Relaxed structures: Co2ZnSi

Films of Co2ZnSi with (110) faces were cut to different thicknesses. Each has the bulk's composition, and bare surfaces. Indices refer to the conventional cell of the ordered crystal (P4/mmm). The in-plane lattice was held at the bulk's, and all atoms relaxed.

Co2ZnSi (P4/mmm), relaxed in r2SCAN+rVV10:
{"group": "P4/mmm", "cell": {"a": 2.702, "c": 5.869}, "sites": [["Co", "2g", 0, 0, 0.2757], ["Si", "1d", 0.5, 0.5, 0.5], ["Zn", "1c", 0.5, 0.5, 0]]}

The (110) surface of Co2ZnSi (P4/mmm), 3.8 Å film, relaxed in r2SCAN:
8
Lattice="5.9095 0 0 0 3.8251 0 0 0 14.9058" pbc="T T F"
Si 2.955 0 6.444
Zn 0 0 6.455
Co 1.653 1.913 6.539
Co 4.257 1.913 6.539
Co 1.653 0 8.367
Co 4.257 0 8.367
Zn 0 1.913 8.451
Si 2.955 1.913 8.462

The (110) surface of Co2ZnSi (P4/mmm), 3.8 Å film, relaxed in PBEsol:
8
Lattice="5.9593 0 0 0 3.8062 0 0 0 14.9058" pbc="T T F"
Si 2.98 0 6.415
Zn 0 0 6.456
Co 1.678 1.903 6.558
Co 4.281 1.903 6.558
Co 1.678 0 8.348
Co 4.281 0 8.348
Zn 0 1.903 8.45
Si 2.98 1.903 8.49

The (110) surface of Co2ZnSi (P4/mmm), 3.8 Å film, relaxed in r2SCAN+rVV10:
8
Lattice="5.8677 0 0 0 3.8218 0 0 0 14.9058" pbc="T T F"
Zn 0 0 6.444
Si 2.934 0 6.435
Co 1.635 1.911 6.543
Co 4.233 1.911 6.543
Co 1.635 0 8.362
Co 4.233 0 8.362
Zn 0 1.911 8.461
Si 2.934 1.911 8.47

The (110) surface of Co2ZnSi (P4/mmm), 7.6 Å film, relaxed in r2SCAN:
16
Lattice="5.9095 0 0 0 3.8251 0 0 0 18.7173" pbc="T T F"
Zn 0 0 6.408
Si 2.955 0 6.399
Co 1.666 1.913 6.546
Co 4.244 1.913 6.546
Co 1.629 0 8.427
Co 4.281 0 8.427
Zn 0 1.913 8.372
Si 2.955 1.913 8.401
Zn 0 0 10.345
Si 2.955 0 10.316
Co 1.629 1.913 10.29
Co 4.281 1.913 10.29
Co 1.666 0 12.171
Co 4.244 0 12.171
Zn 0 1.913 12.309
Si 2.955 1.913 12.319

The (110) surface of Co2ZnSi (P4/mmm), 7.6 Å film, relaxed in PBEsol:
16
Lattice="5.9593 0 0 0 3.8062 0 0 0 18.7173" pbc="T T F"
Zn 0 0 6.431
Si 2.98 0 6.405
Co 1.683 1.903 6.56
Co 4.276 1.903 6.56
Co 1.64 0 8.429
Co 4.319 0 8.429
Zn 0 1.903 8.38
Si 2.98 1.903 8.412
Zn 0 0 10.337
Si 2.98 0 10.306
Co 1.64 1.903 10.288
Co 4.319 1.903 10.288
Co 1.683 0 12.158
Co 4.276 0 12.158
Zn 0 1.903 12.286
Si 2.98 1.903 12.312

The (110) surface of Co2ZnSi (P4/mmm), 7.6 Å film, relaxed in r2SCAN+rVV10:
16
Lattice="5.8677 0 0 0 3.8218 0 0 0 18.7173" pbc="T T F"
Zn 0 0 6.401
Si 2.934 0 6.396
Co 1.647 1.911 6.548
Co 4.221 1.911 6.548
Co 1.611 0 8.426
Co 4.256 0 8.426
Zn 0 1.911 8.375
Si 2.934 1.911 8.402
Zn 0 0 10.342
Si 2.934 0 10.315
Co 1.611 1.911 10.291
Co 4.256 1.911 10.291
Co 1.647 0 12.169
Co 4.221 0 12.169
Zn 0 1.911 12.316
Si 2.934 1.911 12.322

The (110) surface of Co2ZnSi (P4/mmm), 11.4 Å film, relaxed in r2SCAN:
24
Lattice="5.9095 0 0 0 3.8251 0 0 0 22.5288" pbc="T T F"
Zn 0 0 6.391
Si 2.955 0 6.359
Co 1.669 1.913 6.543
Co 4.24 1.913 6.543
Co 1.636 0 8.42
Co 4.274 0 8.42
Zn 0 1.913 8.352
Si 2.955 1.913 8.391
Zn 0 0 10.299
Si 2.955 0 10.309
Co 1.63 1.913 10.309
Co 4.279 1.913 10.309
Co 1.63 0 12.22
Co 4.279 0 12.22
Zn 0 1.913 12.229
Si 2.955 1.913 12.22
Si 2.955 0 14.138
Co 1.636 1.913 14.109
Co 4.274 1.913 14.109
Zn 0 0 14.177
Co 1.669 0 15.985
Co 4.24 0 15.985
Zn 0 1.913 16.138
Si 2.955 1.913 16.17

The (110) surface of Co2ZnSi (P4/mmm), 11.4 Å film, relaxed in PBEsol:
24
Lattice="5.9593 0 0 0 3.8062 0 0 0 22.5288" pbc="T T F"
Zn 0 0 6.429
Si 2.98 0 6.382
Co 1.688 1.903 6.564
Co 4.271 1.903 6.564
Co 1.648 0 8.431
Co 4.311 0 8.431
Zn 0 1.903 8.371
Si 2.98 1.903 8.411
Zn 0 0 10.305
Si 2.98 0 10.313
Co 1.643 1.903 10.313
Co 4.317 1.903 10.313
Co 1.643 0 12.216
Co 4.317 0 12.216
Zn 0 1.903 12.224
Si 2.98 1.903 12.215
Si 2.98 0 14.118
Co 1.648 1.903 14.098
Co 4.311 1.903 14.098
Zn 0 0 14.158
Co 1.688 0 15.965
Co 4.271 0 15.965
Zn 0 1.903 16.1
Si 2.98 1.903 16.147

The (110) surface of Co2ZnSi (P4/mmm), 11.4 Å film, relaxed in r2SCAN+rVV10:
24
Lattice="5.8677 0 0 0 3.8218 0 0 0 22.5288" pbc="T T F"
Zn 0 0 6.384
Si 2.934 0 6.356
Co 1.651 1.911 6.547
Co 4.217 1.911 6.547
Co 1.618 0 8.421
Co 4.25 0 8.421
Zn 0 1.911 8.356
Si 2.934 1.911 8.392
Zn 0 0 10.3
Si 2.934 0 10.308
Co 1.613 1.911 10.31
Co 4.255 1.911 10.31
Co 1.613 0 12.218
Co 4.255 0 12.218
Zn 0 1.911 12.229
Si 2.934 1.911 12.221
Si 2.934 0 14.137
Co 1.618 1.911 14.108
Co 4.25 1.911 14.108
Zn 0 0 14.173
Co 1.651 0 15.982
Co 4.217 0 15.982
Zn 0 1.911 16.145
Si 2.934 1.911 16.173

The (110) surface of Co2ZnSi (P4/mmm), 15.2 Å film, relaxed in r2SCAN:
32
Lattice="5.9095 0 0 0 3.8251 0 0 0 26.3404" pbc="T T F"
Zn 0 0 6.384
Si 2.955 0 6.35
Co 1.669 1.913 6.535
Co 4.24 1.913 6.535
Zn 0 1.913 8.347
Co 1.635 0 8.411
Co 4.274 0 8.411
Si 2.955 1.913 8.383
Zn 0 0 10.291
Si 2.955 0 10.296
Co 1.632 1.913 10.307
Co 4.277 1.913 10.307
Co 1.634 0 12.218
Co 4.275 0 12.218
Zn 0 1.913 12.211
Si 2.955 1.913 12.209
Zn 0 0 14.129
Si 2.955 0 14.132
Co 1.634 1.913 14.122
Co 4.275 1.913 14.122
Co 1.632 0 16.033
Co 4.277 0 16.033
Zn 0 1.913 16.049
Si 2.955 1.913 16.045
Co 1.635 1.913 17.929
Co 4.274 1.913 17.929
Zn 0 0 17.993
Si 2.955 0 17.957
Co 1.669 0 19.805
Co 4.24 0 19.805
Zn 0 1.913 19.956
Si 2.955 1.913 19.99

The (110) surface of Co2ZnSi (P4/mmm), 15.2 Å film, relaxed in PBEsol:
32
Lattice="5.9593 0 0 0 3.8062 0 0 0 26.3404" pbc="T T F"
Zn 0 0 6.431
Si 2.98 0 6.383
Co 1.689 1.903 6.566
Co 4.271 1.903 6.566
Co 1.647 0 8.432
Co 4.312 0 8.432
Zn 0 1.903 8.375
Si 2.98 1.903 8.413
Zn 0 0 10.307
Si 2.98 0 10.31
Co 1.644 1.903 10.319
Co 4.315 1.903 10.319
Co 1.648 0 12.223
Co 4.311 0 12.223
Zn 0 1.903 12.217
Si 2.98 1.903 12.213
Zn 0 0 14.124
Si 2.98 0 14.127
Co 1.648 1.903 14.117
Co 4.311 1.903 14.117
Co 1.644 0 16.021
Co 4.315 0 16.021
Zn 0 1.903 16.033
Si 2.98 1.903 16.031
Si 2.98 0 17.928
Co 1.647 1.903 17.908
Co 4.312 1.903 17.908
Zn 0 0 17.966
Co 1.689 0 19.774
Co 4.271 0 19.774
Zn 0 1.903 19.91
Si 2.98 1.903 19.957

The (110) surface of Co2ZnSi (P4/mmm), 15.2 Å film, relaxed in r2SCAN+rVV10:
32
Lattice="5.8677 0 0 0 3.8218 0 0 0 26.3404" pbc="T T F"
Si 2.934 0 6.348
Zn 0 0 6.378
Co 1.651 1.911 6.54
Co 4.217 1.911 6.54
Co 1.617 0 8.414
Co 4.25 0 8.414
Zn 0 1.911 8.353
Si 2.934 1.911 8.385
Zn 0 0 10.293
Si 2.934 0 10.296
Co 1.615 1.911 10.31
Co 4.253 1.911 10.31
Co 1.617 0 12.219
Co 4.251 0 12.219
Zn 0 1.911 12.212
Si 2.934 1.911 12.21
Zn 0 0 14.128
Si 2.934 0 14.131
Co 1.617 1.911 14.121
Co 4.251 1.911 14.121
Co 1.615 0 16.031
Co 4.253 0 16.031
Zn 0 1.911 16.047
Si 2.934 1.911 16.044
Co 1.617 1.911 17.927
Co 4.25 1.911 17.927
Zn 0 0 17.988
Si 2.934 0 17.955
Co 1.651 0 19.801
Co 4.217 0 19.801
Zn 0 1.911 19.962
Si 2.934 1.911 19.993
